Relaxed structures: CuScSeTe

A uniaxial stress strained CuScSeTe along [11-20]. Positive strain is tensile. Indices refer to the conventional cell of the ordered crystal (R3m). The atoms and the rest of the lattice relaxed, so that the only stress is the imposed one.

CuScSeTe (R3m), -1.5% uniaxial strain along [11-20], relaxed in r2SCAN (VASP):
{"group": "Cm", "cell": {"a": 7.578, "b": 4.279, "c": 7.136, "beta": 111.17}, "sites": [["Cu", "2a", 0.4958, 0.5, 0.9906], ["Sc", "2a", 0.4987, 0, 0.5005], ["Se", "2a", 0.1253, 0, 0.3738], ["Te", "2a", 0.1369, 0.5, 0.9055]]}

CuScSeTe (R3m), -1.5% uniaxial strain along [11-20], relaxed in PBEsol (VASP):
{"group": "Cm", "cell": {"a": 7.519, "b": 4.247, "c": 7.026, "beta": 111.06}, "sites": [["Cu", "2a", 0.0027, 0, 0.0074], ["Sc", "2a", 0.0032, 0.5, 0.5016], ["Se", "2a", 0.3759, 0.5, 0.6278], ["Te", "2a", 0.3614, 0, 0.0927]]}

CuScSeTe (R3m), -3% uniaxial strain along [11-20], relaxed in r2SCAN (VASP):
{"group": "Cm", "cell": {"a": 7.628, "b": 4.214, "c": 7.187, "beta": 111.49}, "sites": [["Cu", "2a", 0.0044, 0, 0.0078], ["Sc", "2a", 0.0027, 0.5, 0.4985], ["Se", "2a", 0.3747, 0.5, 0.6278], ["Te", "2a", 0.3614, 0, 0.0955]]}

CuScSeTe (R3m), -3% uniaxial strain along [11-20], relaxed in PBEsol (VASP):
{"group": "Cm", "cell": {"a": 7.564, "b": 4.183, "c": 7.087, "beta": 111.36}, "sites": [["Cu", "2a", 0.4966, 0.5, 0.9937], ["Sc", "2a", 0.4959, 0, 0.4998], ["Se", "2a", 0.1243, 0, 0.3705], ["Te", "2a", 0.1401, 0.5, 0.9064]]}

CuScSeTe (R3m), -4.5% uniaxial strain along [11-20], relaxed in r2SCAN (VASP):
{"group": "Cm", "cell": {"a": 7.675, "b": 4.149, "c": 7.243, "beta": 111.92}, "sites": [["Cu", "2a", 0.0057, 0, 0.0064], ["Sc", "2a", 0.0029, 0.5, 0.4977], ["Se", "2a", 0.3739, 0.5, 0.629], ["Te", "2a", 0.3607, 0, 0.0965]]}

CuScSeTe (R3m), -4.5% uniaxial strain along [11-20], relaxed in PBEsol (VASP):
{"group": "Cm", "cell": {"a": 7.604, "b": 4.118, "c": 7.202, "beta": 112.66}, "sites": [["Cu", "2a", 0.4912, 0.5, 0.9953], ["Sc", "2a", 0.0013, 0.5, 0.5007], ["Se", "2a", 0.1288, 0, 0.3689], ["Te", "2a", 0.1355, 0.5, 0.9056]]}

CuScSeTe (R3m), -4.5% uniaxial strain along [11-20], other dimensions held, relaxed in r2SCAN (VASP):
{"group": "Cm", "cell": {"a": 7.524, "b": 4.149, "c": 7.082, "beta": 110.74}, "sites": [["Cu", "2a", 0.0004, 0, 0.0069], ["Sc", "2a", 0.0077, 0.5, 0.4977], ["Se", "2a", 0.3792, 0.5, 0.6304], ["Te", "2a", 0.3559, 0, 0.0945]]}

CuScSeTe (R3m), -4.5% uniaxial strain along [11-20], other dimensions held, relaxed in PBEsol (VASP):
{"group": "Cm", "cell": {"a": 7.468, "b": 4.118, "c": 6.977, "beta": 110.91}, "sites": [["Cu", "2a", 0.4905, 0.5, 0.0068], ["Sc", "2a", 0.018, 0.5, 0.4987], ["Se", "2a", 0.3892, 0.5, 0.6317], ["Te", "2a", 0.3455, 0, 0.0924]]}
